Relaxed structures from a DFT study of As on F's site in MgF2 (P42/mnm)

They can include metastable forms and reference structures, such as a clean host or a free molecule. Learned potentials proposed many of the starting structures, and made any amorphous part.

A periodic cell (AsF51Mg26, charge +2), relaxed in r2SCAN:
78
Lattice="9.2388 0 -3.0447 0 4.6194 -9.1341 4.6194 9.2388 0" pbc="T T T"
F 10.403 13.091 -10.804
F 10.213 8.253 -10.678
F 8.335 10.01 -10.637
Mg 11.548 11.376 -10.633
F 8.069 5.514 -10.451
Mg 6.91 7.105 -10.544
F 10.63 6.056 -9.18
F 7.997 12.41 -9.179
F 12.538 12.386 -9.206
Mg 9.214 4.642 -9.073
Mg 4.715 4.651 -9.138
As 0.809 5.053 -9.141
F 5.957 6.152 -9.098
F 3.269 7.781 -9.134
F 7.906 7.836 -9.061
Mg 9.311 9.175 -9.106
Mg 4.662 9.26 -9.112
F 10.606 10.644 -9.124
F 6.025 10.719 -9.121
F 1.191 3.909 -7.692
F 5.617 3.77 -7.64
F 3.722 5.509 -7.626
F 8.316 5.516 -7.58
Mg 6.97 6.951 -7.552
F 10.248 8.344 -7.566
F 5.611 8.38 -7.598
F 3.679 10.014 -7.585
F 8.365 10.077 -7.613
F 12.957 10.145 -7.635
Mg 7.081 11.505 -7.625
Mg 11.575 11.555 -7.642
Mg 2.498 7.015 -7.512
F 3.304 3.197 -6.106
F 7.881 3.228 -6.148
Mg 4.649 4.643 -6.105
Mg 9.249 4.604 -6.085
F 10.603 6.018 -6.094
F 6.01 6.074 -6.068
Mg 9.302 9.248 -6.082
Mg 4.704 9.252 -6.071
F 6.019 10.723 -6.142
F 10.565 10.751 -6.116
F 3.324 7.833 -5.993
F 7.959 7.799 -6.015
F 12.685 10.129 -4.77
Mg 6.894 2.477 -4.668
Mg 2.323 2.322 -4.604
F 0.951 3.735 -4.577
F 5.579 3.831 -4.553
F 3.688 5.517 -4.588
Mg 11.529 6.768 -4.582
F 8.322 10.115 -4.579
F 10.189 3.648 -4.549
F 8.298 5.433 -4.538
Mg 2.337 6.914 -4.541
Mg 6.954 6.907 -4.549
F 5.628 8.39 -4.532
F 10.396 8.466 -4.423
F 3.316 3.205 -3.129
Mg 4.622 4.691 -3.065
Mg 4.597 9.249 -3.095
Mg 9.129 9.251 -3.056
F 1.41 1.428 -3
F 6.049 1.44 -3.046
F 7.902 3.092 -3.041
Mg 9.246 4.547 -3.04
F 10.565 5.976 -3.036
F 5.989 6.111 -2.993
F 12.5 7.527 -3.041
F 3.309 7.747 -2.973
F 7.936 7.752 -3.02
Mg 12.072 9.334 -3.037
Mg 2.47 2.407 -1.608
F 3.745 0.901 -1.519
F 5.561 3.81 -1.54
F 3.651 5.402 -1.514
Mg 7.044 6.838 -1.506
F 5.796 8.515 -1.459

A periodic cell (AsF127Mg64, charge -2), relaxed in r2SCAN:
192
Lattice="-9.2388 -9.2388 0 9.2388 -9.2388 0 0 -9.2388 12.1788" pbc="T T T"
F -1.932 -14.787 -0.001
Mg 0.053 -13.92 -0.001
Mg -2.152 -16.192 1.454
F -5.503 -12.977 1.499
F -0.874 -12.909 1.548
F 3.736 -12.939 1.542
Mg -6.909 -11.59 1.508
Mg 2.296 -11.572 1.538
Mg -2.298 -11.546 1.51
F -8.373 -10.277 1.535
F 5.517 -10.204 1.529
F -3.703 -10.124 1.519
F 0.938 -10.109 1.524
F 3.708 -8.35 1.517
F -5.548 -8.324 1.535
F -0.908 -8.337 1.525
Mg -2.306 -6.94 1.525
Mg 2.342 -6.93 1.516
F -3.656 -5.508 1.542
F 0.925 -5.547 1.52
F -0.932 -3.791 1.534
Mg 2.294 -16.053 1.56
F -3.769 -14.854 1.624
Mg 6.914 -11.602 1.565
F -1.351 -18.022 1.724
F 1.333 -14.307 1.791
Mg -0.002 -18.503 3.011
F -1.326 -15.259 3.049
Mg -4.618 -13.871 3.043
F -7.816 -12.502 3.048
F -3.222 -12.447 3.036
F -6.006 -10.657 3.03
F -1.387 -10.632 3.046
Mg -4.636 -9.223 3.036
Mg 4.658 -9.228 3.031
F 1.401 -7.832 3.035
Mg 0.01 -4.642 3.047
F 1.41 -17.096 3.146
F -3.275 -17.015 3.081
F 3.339 -15.332 3.123
Mg 4.622 -13.872 3.053
Mg 0.036 -13.784 3.073
F 6 -12.481 3.086
F 7.92 -10.825 3.12
F 3.259 -10.633 3.055
Mg 0.02 -9.243 3.051
F -3.22 -7.833 3.056
F -1.375 -6.053 3.054
F 3.203 -6.02 3.066
F 1.319 -12.252 3.154
Mg -2.294 -16.16 4.531
Mg -6.924 -11.549 4.546
Mg -2.309 -11.545 4.548
F 0.926 -19.395 4.569
F -0.93 -17.601 4.565
F 3.721 -17.588 4.597
Mg 2.323 -16.173 4.585
F -3.682 -14.739 4.582
F 0.96 -14.727 4.596
F 5.566 -14.749 4.59
F -5.529 -12.951 4.561
F -0.93 -12.955 4.598
F 3.696 -12.954 4.575
F 8.317 -13.013 4.588
Mg 6.94 -11.584 4.596
Mg 2.34 -11.494 4.596
F 5.563 -10.152 4.566
F -3.691 -10.136 4.553
F 0.95 -10.078 4.606
F 3.702 -8.356 4.57
F -0.915 -8.338 4.568
Mg -2.298 -6.929 4.579
Mg 2.315 -6.948 4.559
F 0.928 -5.538 4.568
F -1.385 -19.894 6.105
Mg -4.587 -18.48 6.078
Mg -0.003 -18.47 6.063
F -3.211 -17.067 6.077
F 1.39 -17.062 6.095
F 6.026 -17.067 6.094
F -5.992 -15.272 6.062
F -1.366 -15.286 6.071
F 3.245 -15.275 6.108
Mg -9.217 -13.867 6.086
Mg -4.617 -13.856 6.08
Mg 0.022 -13.868 6.087
Mg 4.619 -13.856 6.091
F -7.835 -12.437 6.068
F -3.239 -12.44 6.065
F 1.404 -12.437 6.103
F 5.998 -12.441 6.105
F -1.385 -10.653 6.066
F -5.978 -10.647 6.054
F 3.26 -10.646 6.117
Mg -4.587 -9.241 6.093
Mg -0.002 -9.228 6.109
F 1.39 -7.819 6.076
F -1.367 -6.045 6.099
F -0.93 -22.194 7.575
Mg -2.311 -20.786 7.623
Mg 2.341 -20.734 7.574
F -3.692 -19.375 7.618
F 0.951 -19.319 7.564
F -5.515 -17.587 7.573
F -0.914 -17.578 7.604
F 3.701 -17.597 7.6
Mg -6.913 -16.172 7.585
Mg -2.297 -16.169 7.593
Mg 2.315 -16.189 7.612
Mg 6.944 -16.159 7.64
F 0.927 -14.78 7.605
F -8.276 -14.725 7.577
F -3.67 -14.747 7.581
F 5.556 -14.739 7.588
F -5.541 -12.953 7.595
F -0.921 -13.014 7.583
F 3.708 -12.952 7.611
Mg -2.296 -11.584 7.575
Mg 2.313 -11.548 7.626
F -3.676 -10.153 7.605
F 0.925 -10.155 7.602
F -0.93 -8.36 7.608
F 1.316 -21.488 9.016
F -7.826 -17.096 9.022
F -5.896 -15.331 9.046
Mg 0.037 -23.024 9.101
F -3.223 -21.687 9.136
F -1.387 -19.872 9.125
F 3.257 -19.872 9.115
Mg -4.636 -18.462 9.134
Mg 0.019 -18.483 9.121
Mg 4.657 -18.467 9.141
F -3.22 -17.071 9.115
F 1.402 -17.072 9.137
F 5.963 -17.016 9.089
F -1.375 -15.292 9.119
F 3.203 -15.259 9.106
F 7.912 -15.258 9.122
Mg -4.616 -13.87 9.118
Mg 0.009 -13.881 9.125
Mg 4.621 -13.872 9.128
F -3.237 -12.48 9.085
F 1.423 -12.503 9.125
F -1.316 -10.826 9.05
F 3.232 -10.657 9.142
Mg 0 -9.262 9.162
F 1.341 -23.541 10.379
F 7.883 -18.028 10.448
F 5.473 -14.852 10.549
F -0.874 -22.15 10.626
F 3.738 -22.178 10.629
Mg 2.295 -20.814 10.633
F 5.516 -19.444 10.642
F 0.937 -19.35 10.647
F -5.547 -17.561 10.635
F -0.907 -17.576 10.646
Mg -2.306 -16.181 10.647
Mg -6.942 -16.05 10.607
F -3.656 -14.747 10.628
F -0.932 -13.028 10.639
Mg -2.323 -11.599 10.606
F 0.866 -10.279 10.638
Mg -2.298 -20.787 10.661
F -3.703 -19.364 10.651
F 3.708 -17.589 10.656
Mg 2.343 -16.169 10.656
Mg 7.089 -16.193 10.718
F 0.925 -14.786 10.651
F 3.737 -12.976 10.673
Mg 2.329 -11.59 10.664
As 0.4 -25.667 12.159
Mg -4.469 -23.201 12.176
F -3.241 -21.646 12.176
F 1.357 -21.606 12.176
F -6.019 -19.892 12.175
F -1.388 -19.859 12.175
F 3.228 -19.896 12.175
Mg 0.022 -18.475 12.175
Mg 4.643 -18.502 12.175
Mg -4.661 -18.448 12.174
F -3.223 -17.074 12.176
F 1.404 -17.06 12.175
F 6.006 -17.078 12.175
F -5.851 -15.3 12.175
F -1.381 -15.299 12.175
F 3.249 -15.272 12.176
Mg -4.602 -13.857 12.175
Mg -0.002 -13.888 12.175
F -3.236 -12.496 12.175
F 1.404 -12.507 12.176
F -1.423 -10.886 12.177
Mg -0.193 -9.469 12.175

A periodic cell (AsF127Mg64, atomic moments summing to 1.1 μB), relaxed in r2SCAN:
192
Lattice="-9.2388 -9.2388 0 9.2388 -9.2388 0 0 -9.2388 12.1788" pbc="T T T"
As 1.242 -17.167 0.003
F -1.367 -15.304 0.002
Mg -4.619 -13.857 0.001
Mg 0.029 -13.869 0.001
F -3.224 -12.456 0.002
F 5.976 -12.484 0.001
F 1.4 -12.442 0
F 3.222 -10.665 0.002
F -6.065 -10.598 0.002
F -1.398 -10.64 0.001
Mg 4.602 -9.261 0.001
Mg -4.63 -9.206 0.002
Mg -0.002 -9.238 0.001
F -3.211 -7.826 0.001
F 1.394 -7.838 0.001
F 5.968 -7.835 0.001
F -1.418 -6.018 0.002
F 3.221 -6.02 0.001
F -5.875 -5.902 0
Mg -4.569 -4.569 0.001
Mg -0.02 -4.633 0.002
F 1.399 -3.258 0.002
F -1.609 -1.631 0.002
Mg -0.353 -0.356 0.002
Mg -2.338 -16.195 1.525
F -3.701 -14.762 1.515
F -0.917 -12.963 1.514
F -5.528 -12.939 1.514
Mg -6.954 -11.568 1.525
Mg 2.304 -11.552 1.536
Mg -2.312 -11.548 1.515
F 5.498 -10.177 1.54
F -3.72 -10.147 1.515
F 0.912 -10.146 1.523
F -0.911 -8.328 1.523
F 3.692 -8.344 1.521
Mg -2.31 -6.93 1.535
Mg 2.308 -6.929 1.518
F 0.901 -5.538 1.522
F -0.944 -3.745 1.542
F -1.153 -17.766 1.583
Mg 2.557 -15.923 1.642
F 1.026 -14.636 1.582
F 3.712 -12.957 1.569
Mg 6.855 -11.621 1.595
F -8.512 -10.368 1.577
F -5.414 -8.221 1.577
F -3.705 -5.512 1.57
Mg -0.011 -18.485 3.036
F 1.428 -17.044 3.049
F -1.372 -15.289 3.017
Mg -4.618 -13.854 3.032
F -3.221 -12.453 3.033
F -6.044 -10.612 3.021
F -1.398 -10.639 3.035
Mg 0 -9.237 3.046
F 1.396 -7.836 3.036
F 3.223 -6.017 3.032
F -3.275 -17.047 3.067
Mg -0.007 -13.843 3.059
Mg 4.652 -13.823 3.112
F -7.815 -12.502 3.065
F 6.006 -12.462 3.117
F 1.386 -12.431 3.075
F 7.807 -10.679 3.087
F 3.217 -10.641 3.056
Mg -4.605 -9.241 3.058
Mg 4.608 -9.239 3.053
F -3.198 -7.842 3.072
F -1.395 -6.025 3.057
Mg 0.001 -4.627 3.054
F 3.289 -15.196 3.221
F -3.694 -14.754 4.548
F -5.522 -12.934 4.548
Mg -2.31 -11.547 4.55
Mg 2.31 -6.927 4.546
F 0.906 -19.383 4.565
F -0.913 -17.573 4.564
F 3.711 -17.567 4.579
Mg -2.307 -16.167 4.557
Mg 2.29 -16.187 4.619
F 0.912 -14.763 4.578
F 5.561 -14.75 4.614
F -0.92 -12.953 4.57
F 8.325 -12.955 4.58
F 3.72 -12.92 4.615
Mg -6.93 -11.541 4.557
Mg 2.31 -11.535 4.586
Mg 6.934 -11.541 4.614
F -3.71 -10.151 4.569
F 0.912 -10.14 4.571
F 5.524 -10.147 4.58
F -0.907 -8.329 4.57
F 3.692 -8.336 4.572
Mg -2.297 -6.926 4.586
F 0.908 -5.537 4.572
F 1.396 -21.689 6.082
F -1.397 -19.875 6.118
F 3.213 -19.864 6.073
Mg -4.62 -18.473 6.089
Mg -0.004 -18.478 6.089
Mg 4.62 -18.473 6.092
F -3.22 -17.074 6.082
F 1.389 -17.082 6.117
F 6.022 -17.076 6.1
F -6.016 -15.257 6.059
F -1.386 -15.266 6.073
F 3.22 -15.259 6.122
Mg -9.236 -13.856 6.088
Mg -4.616 -13.852 6.06
Mg 0.003 -13.857 6.093
Mg 4.62 -13.855 6.121
F 1.396 -12.451 6.101
F 6.018 -12.453 6.117
F -3.218 -12.45 6.063
F -1.393 -10.635 6.064
F 3.214 -10.627 6.108
Mg -0.001 -9.238 6.093
F 1.392 -7.84 6.063
F -1.385 -6.027 6.108
F -0.922 -22.192 7.611
Mg -2.314 -20.787 7.632
Mg 2.31 -20.772 7.595
F -3.713 -19.391 7.613
F 0.908 -19.381 7.611
F -5.529 -17.567 7.604
F -0.911 -17.57 7.612
F 3.693 -17.575 7.61
Mg -6.947 -16.184 7.561
Mg -2.297 -16.163 7.596
Mg 2.306 -16.17 7.634
Mg 6.934 -16.168 7.624
F -8.327 -14.762 7.603
F 0.907 -14.778 7.61
F 5.544 -14.756 7.633
F -3.675 -14.746 7.566
F -0.914 -12.955 7.601
F -5.517 -12.916 7.566
F 3.716 -12.936 7.634
Mg -2.302 -11.539 7.568
Mg 2.309 -11.542 7.625
F -3.714 -10.147 7.601
F 0.91 -10.142 7.617
F -0.909 -8.332 7.617
F -5.948 -15.193 8.96
Mg -0.008 -23.08 9.122
F -3.222 -21.694 9.149
F 1.386 -21.668 9.106
F -1.4 -19.88 9.147
F 3.216 -19.878 9.125
Mg -4.605 -18.48 9.124
Mg -0.003 -18.476 9.135
Mg 4.609 -18.478 9.129
F -3.2 -17.079 9.11
F 1.395 -17.077 9.145
F -7.809 -17.041 9.132
F 5.965 -17.048 9.114
F -1.394 -15.263 9.125
F 3.222 -15.258 9.148
Mg 0.001 -13.866 9.127
Mg 4.62 -13.857 9.15
Mg -4.584 -13.82 9.07
F -3.231 -12.46 9.064
F 1.424 -12.502 9.118
F -1.429 -10.678 9.095
Mg -0.009 -9.246 9.146
F 7.867 -15.289 9.164
F 3.194 -10.612 9.162
Mg -6.683 -15.923 10.537
F 1.026 -23.874 10.598
F 3.713 -22.193 10.612
Mg 2.304 -20.79 10.646
F 5.499 -19.415 10.641
F 8.088 -17.766 10.599
F -5.415 -17.46 10.605
Mg -2.31 -16.168 10.646
F -3.703 -14.749 10.611
F -0.943 -12.984 10.64
Mg -2.383 -11.62 10.586
F 0.729 -10.367 10.605
F -0.918 -22.202 10.667
Mg -2.313 -20.788 10.667
F -3.72 -19.386 10.668
F 0.911 -19.384 10.658
F -0.912 -17.567 10.659
F 3.692 -17.583 10.66
Mg 2.307 -16.169 10.664
Mg 6.902 -16.196 10.656
F 0.9 -14.777 10.66
F 5.538 -14.763 10.666
F 3.711 -12.939 10.667
Mg 2.286 -11.569 10.657

A periodic cell (AsF127Mg64, charge +2), relaxed in r2SCAN:
192
Lattice="-9.2388 -9.2388 0 9.2388 -9.2388 0 0 -9.2388 12.1788" pbc="T T T"
F -1.394 -15.276 0.02
Mg 9.129 -9.254 0.04
F 1.369 -7.834 0
F 3.219 -6.028 0.003
F 1.347 -3.177 0.012
F -1.383 -1.434 0.005
F -3.41 -7.717 0.116
As 1.605 -16.51 1.25
Mg -2.377 -16.174 1.537
F 0.775 -14.846 1.503
F -3.701 -14.737 1.519
F -5.546 -12.959 1.519
F -0.884 -12.984 1.531
F 3.692 -13 1.508
Mg -6.943 -11.575 1.527
Mg -2.261 -11.599 1.524
Mg 2.295 -11.555 1.52
Mg 6.931 -11.536 1.522
F -3.596 -10.189 1.522
F 0.911 -10.162 1.52
F 5.537 -10.14 1.521
F -5.487 -8.672 1.506
F -0.942 -8.381 1.519
F 3.682 -8.358 1.52
Mg -2.165 -6.908 1.51
Mg 2.304 -6.933 1.512
F -3.73 -5.482 1.504
F 0.886 -5.532 1.518
F -0.958 -3.749 1.52
F -1.071 -17.677 1.59
F -8.296 -10.067 1.554
Mg -5.113 -6.821 1.57
F -3.459 -7.692 2.873
F 1.162 -17.005 3.011
F -1.384 -15.287 3.042
Mg -4.626 -13.853 3.041
F 1.399 -12.497 3.039
F -7.889 -12.431 3.038
F 6.016 -12.4 3.043
F 3.229 -10.69 3.042
Mg 0.006 -9.253 3.048
Mg 4.603 -9.249 3.046
F 1.369 -7.831 3.026
F 3.226 -6.027 3.021
Mg -0.006 -4.615 3.049
Mg -0.127 -18.57 3.1
F -3.269 -17.058 3.065
Mg -0.057 -13.829 3.116
F -3.215 -12.445 3.054
F -5.998 -10.725 3.057
F -1.365 -10.68 3.051
F 7.842 -10.728 3.064
Mg -4.561 -9.435 3.083
F -1.412 -6.037 3.054
F 3.456 -15.236 3.199
Mg 4.623 -13.663 3.154
F 3.675 -17.619 4.486
F 0.949 -14.762 4.546
F -3.686 -14.741 4.549
F -0.989 -8.338 4.524
Mg 2.312 -6.925 4.531
F 0.927 -19.352 4.558
F -0.953 -17.601 4.589
Mg -2.332 -16.171 4.578
Mg 2.368 -16.129 4.613
F 5.586 -14.666 4.588
F -5.545 -12.953 4.553
F -0.918 -12.959 4.611
F 8.301 -12.977 4.571
Mg -6.951 -11.569 4.58
Mg -2.286 -11.555 4.59
Mg 6.928 -11.556 4.611
Mg 2.28 -11.524 4.591
F -3.644 -10.122 4.61
F 0.903 -10.128 4.567
F 5.54 -10.147 4.565
F 3.681 -8.354 4.556
Mg -2.332 -6.884 4.591
F 0.914 -5.518 4.554
F 3.686 -12.903 4.65
F -5.996 -15.259 6.039
F 1.376 -7.816 6.045
F 1.379 -21.686 6.093
F -1.371 -19.89 6.097
Mg 0.005 -18.468 6.114
Mg 4.602 -18.467 6.105
F -3.243 -17.064 6.095
F 1.405 -17.055 6.068
F 5.971 -17.033 6.068
F -1.37 -15.281 6.077
F 3.258 -15.263 6.121
Mg 0.008 -13.868 6.12
Mg -4.606 -13.84 6.059
Mg 4.627 -13.837 6.149
F -3.219 -12.426 6.092
F 1.377 -12.444 6.101
F 6.011 -12.439 6.116
F -6.022 -10.63 6.071
F -1.371 -10.626 6.089
F 3.21 -10.628 6.101
Mg -0.013 -9.21 6.087
Mg 4.618 -9.243 6.079
F -1.388 -6.034 6.101
Mg -0.001 -4.625 6.086
Mg -6.915 -16.165 7.523
F -0.911 -22.208 7.613
Mg -2.296 -20.787 7.621
Mg 2.307 -20.775 7.605
F -3.696 -19.378 7.605
F 0.92 -19.367 7.623
F -5.543 -17.575 7.604
F -0.928 -17.569 7.622
F 3.692 -17.568 7.613
Mg -2.312 -16.162 7.601
Mg 2.305 -16.167 7.637
Mg 6.924 -16.162 7.623
F -8.305 -14.775 7.6
F 0.925 -14.759 7.624
F 5.544 -14.753 7.641
F -3.661 -14.725 7.569
F -5.518 -12.915 7.566
F -0.916 -12.947 7.62
F 3.689 -12.941 7.644
Mg -2.28 -11.508 7.604
Mg 2.298 -11.532 7.62
F -3.69 -10.113 7.61
F 0.93 -10.097 7.62
F -0.905 -8.307 7.62
F -5.923 -15.208 8.986
Mg 0.021 -23.125 9.104
F -3.224 -21.693 9.135
F 1.402 -21.718 9.133
F -1.378 -19.889 9.133
F 3.218 -19.87 9.125
Mg -4.625 -18.489 9.102
Mg -0.017 -18.464 9.142
Mg 4.617 -18.47 9.137
F 6.017 -17.07 9.142
F -7.784 -17.021 9.132
F -3.275 -17.04 9.149
F -1.388 -15.271 9.126
F 3.225 -15.265 9.148
Mg -0.004 -13.853 9.137
Mg -4.556 -13.784 9.051
F -3.198 -12.393 9.117
F 1.361 -12.416 9.146
F -1.349 -10.6 9.143
Mg 0.036 -9.188 9.144
F 1.372 -17.064 9.15
F 7.872 -15.278 9.154
Mg 4.61 -13.852 9.153
F 3.214 -10.629 9.155
Mg -6.733 -16.053 10.462
F -0.901 -22.216 10.607
F 3.698 -22.156 10.571
Mg -2.286 -20.812 10.631
Mg 2.292 -20.767 10.633
F -3.651 -19.378 10.602
Mg -2.329 -16.136 10.629
F -3.648 -14.666 10.611
Mg -2.28 -11.511 10.626
F 0.985 -24.07 10.733
F 0.903 -19.382 10.654
F 5.545 -19.37 10.659
F -5.569 -17.612 10.722
F -0.984 -17.587 10.693
F 3.688 -17.582 10.662
F 8.359 -17.53 10.695
Mg 2.304 -16.165 10.662
Mg 6.91 -16.161 10.659
F 0.913 -14.751 10.663
F 5.54 -14.748 10.667
F -0.927 -12.95 10.656
F 3.684 -12.95 10.664
Mg 2.284 -11.549 10.656
F 0.965 -10.027 10.739
F -5.754 -15.27 11.997
Mg -0.069 -23.057 12.123
Mg 4.656 -22.91 12.066
Mg -4.539 -18.67 12.134
F -3.209 -21.693 12.167
F 1.399 -21.74 12.175
F 6.037 -21.627 12.166
F -5.989 -19.957 12.175
F -1.365 -19.929 12.167
F 3.231 -19.925 12.176
Mg 0.007 -18.498 12.172
Mg 4.606 -18.481 12.176
F 5.997 -17.069 12.174
F -1.407 -15.266 12.154
Mg 4.606 -13.854 12.175
Mg -0.002 -13.847 12.17

A periodic cell (AsF127Mg64, charge +4), relaxed in r2SCAN:
192
Lattice="-9.2388 -9.2388 0 9.2388 -9.2388 0 0 -9.2388 12.1788" pbc="T T T"
As 0.113 -16.694 0.017
F -1.229 -15.43 0.022
F 3.127 -15.333 0.008
Mg -4.665 -13.786 0.006
Mg 4.597 -13.846 0.006
Mg 0.029 -13.628 0.013
F -3.186 -12.467 0.007
F 1.484 -12.479 0.005
F 5.993 -12.474 0.004
F -1.378 -10.675 0.006
F -6.014 -10.599 0.005
F 3.185 -10.611 0.006
F 7.557 -10.485 0.003
Mg -4.546 -9.259 0.007
Mg -0.008 -9.216 0.005
Mg 4.528 -9.201 0.005
F -3.224 -7.829 0.006
F 1.391 -7.792 0.004
F 6.011 -7.787 0.006
F -1.493 -5.94 0.005
F 3.17 -5.938 0.004
Mg 0.016 -4.772 0.005
F 1.48 -3.19 0.003
Mg 0.028 -1.945 0.004
F 0.826 -15.055 1.335
F -0.766 -3.405 1.324
F -0.905 -17.403 1.37
F -3.751 -14.71 1.498
F -0.911 -13.014 1.542
F 3.695 -12.958 1.534
F -5.486 -12.893 1.546
Mg -2.313 -11.532 1.545
Mg 2.313 -11.517 1.544
F -8.369 -10.201 1.454
F -3.72 -10.157 1.544
F 0.888 -10.158 1.514
F 5.415 -10.106 1.54
F -5.522 -8.338 1.502
F -0.916 -8.292 1.514
F 3.732 -8.243 1.536
Mg -2.334 -6.918 1.533
Mg 2.297 -6.894 1.534
F -3.831 -5.577 1.536
Mg -6.773 -11.49 1.605
Mg 6.752 -11.488 1.551
F 0.877 -5.488 1.552
Mg -2.616 -16.182 1.665
Mg 2.612 -16.057 1.727
F 1.426 -17.075 2.932
F -1.448 -15.298 2.983
F 1.386 -12.55 2.996
F 6.059 -12.46 3.047
F -7.816 -12.397 3.023
F -1.402 -10.633 3.043
F 7.805 -10.554 2.97
Mg -0.006 -9.22 3.037
F -3.221 -7.812 3.042
F 1.404 -7.826 3.029
F 3.214 -5.971 3.033
F -1.441 -5.897 2.988
Mg 0.074 -18.541 3.097
F -3.25 -17.143 3.143
Mg -4.625 -13.818 3.086
Mg -0.093 -13.847 3.138
Mg 4.645 -13.799 3.105
F -3.195 -12.462 3.054
F -6.023 -10.559 3.103
F 3.165 -10.635 3.055
Mg -4.575 -9.225 3.087
Mg 4.523 -9.237 3.098
Mg 0.017 -4.553 3.064
F 3.205 -15.14 3.219
F -0.863 -17.541 4.523
F 8.35 -12.867 4.537
F 0.879 -10.166 4.549
F -0.905 -8.286 4.542
Mg -2.3 -6.892 4.55
Mg 2.295 -6.896 4.547
F 0.893 -5.5 4.547
F 0.915 -19.389 4.603
F 3.696 -17.522 4.552
Mg -2.306 -16.175 4.635
F -3.701 -14.77 4.556
F 0.837 -14.811 4.562
F 5.537 -14.747 4.583
F -5.519 -12.907 4.574
F -0.933 -12.929 4.611
F 3.732 -12.891 4.589
Mg 2.279 -11.557 4.571
Mg -6.918 -11.536 4.62
Mg -2.318 -11.515 4.588
Mg 6.922 -11.5 4.588
F 5.492 -10.152 4.563
F -3.719 -10.136 4.587
F 3.683 -8.295 4.593
Mg 2.282 -16.156 4.662
F 1.397 -21.711 6.106
F -1.417 -19.823 6.084
F 3.19 -19.838 6.116
Mg -4.637 -18.457 6.097
Mg -0.014 -18.453 6.131
Mg 4.602 -18.455 6.093
F -3.211 -17.078 6.126
F 1.378 -17.064 6.128
F -6.047 -15.212 6.065
F -1.404 -15.232 6.115
F 3.193 -15.213 6.129
F 7.841 -15.236 6.076
Mg -4.615 -13.836 6.088
Mg -0.017 -13.838 6.128
Mg 4.63 -13.842 6.103
Mg 9.225 -13.838 6.061
F 1.4 -12.478 6.084
F -3.207 -12.445 6.101
F 6.035 -12.448 6.088
F -1.415 -10.586 6.105
F 3.195 -10.607 6.072
Mg -0.007 -9.22 6.058
F -3.204 -7.842 6.065
F 1.381 -7.827 6.064
Mg -6.959 -16.156 7.531
F -0.935 -22.166 7.573
Mg -2.319 -20.753 7.601
Mg 2.275 -20.788 7.619
F -3.719 -19.376 7.604
F 0.874 -19.4 7.64
F -5.546 -17.525 7.64
F -0.912 -17.521 7.649
F 3.685 -17.528 7.598
Mg 6.941 -16.18 7.556
Mg -2.308 -16.126 7.641
Mg 2.292 -16.133 7.644
F -8.403 -14.807 7.633
F 5.545 -14.776 7.637
F -3.709 -14.741 7.608
F 0.886 -14.739 7.645
F -5.513 -12.884 7.602
F 3.728 -12.913 7.616
Mg -2.319 -11.497 7.601
Mg 2.327 -11.544 7.569
F -3.75 -10.151 7.625
F 0.921 -10.156 7.584
F -0.892 -12.864 7.652
F -0.852 -8.303 7.667
Mg -0.101 -23.076 9.048
F 5.999 -17.147 9.05
F -6.04 -15.137 8.978
F -3.188 -21.706 9.137
F -1.401 -19.875 9.148
F 3.161 -19.867 9.135
Mg -4.577 -18.466 9.104
Mg 4.523 -18.473 9.092
F -3.227 -17.048 9.148
Mg -4.6 -13.794 9.087
Mg 0.012 -13.789 9.128
Mg 4.618 -13.823 9.105
F -3.183 -12.458 9.141
F 3.219 -10.564 9.087
Mg 0.082 -9.308 9.09
F 1.38 -21.784 9.195
Mg -0.01 -18.457 9.152
F 1.402 -17.064 9.161
F 7.798 -15.301 9.211
F 3.214 -15.208 9.158
F -1.448 -15.132 9.203
F 1.428 -12.403 9.165
F -1.434 -10.55 9.219
F -7.81 -17.078 9.261
Mg 6.627 -16.184 10.527
Mg -6.623 -16.063 10.469
Mg -2.313 -20.772 10.648
Mg 2.311 -20.752 10.646
F -3.719 -19.396 10.647
F 5.413 -19.345 10.65
F 0.876 -14.728 10.636
F 3.759 -12.893 10.642
Mg -2.487 -11.487 10.636
Mg 2.468 -11.495 10.585
F -0.908 -22.261 10.657
F 3.693 -22.194 10.659
F 0.887 -19.394 10.675
F -5.52 -17.58 10.691
F -0.92 -17.529 10.676
F 3.735 -17.479 10.654
Mg -2.338 -16.155 10.658
Mg 2.296 -16.132 10.655
F -3.837 -14.816 10.654
F 5.494 -14.711 10.694
F 0.871 -10.207 10.73
F 8.345 -17.396 10.841
F 0.819 -24.326 10.892
F -0.767 -12.647 10.856
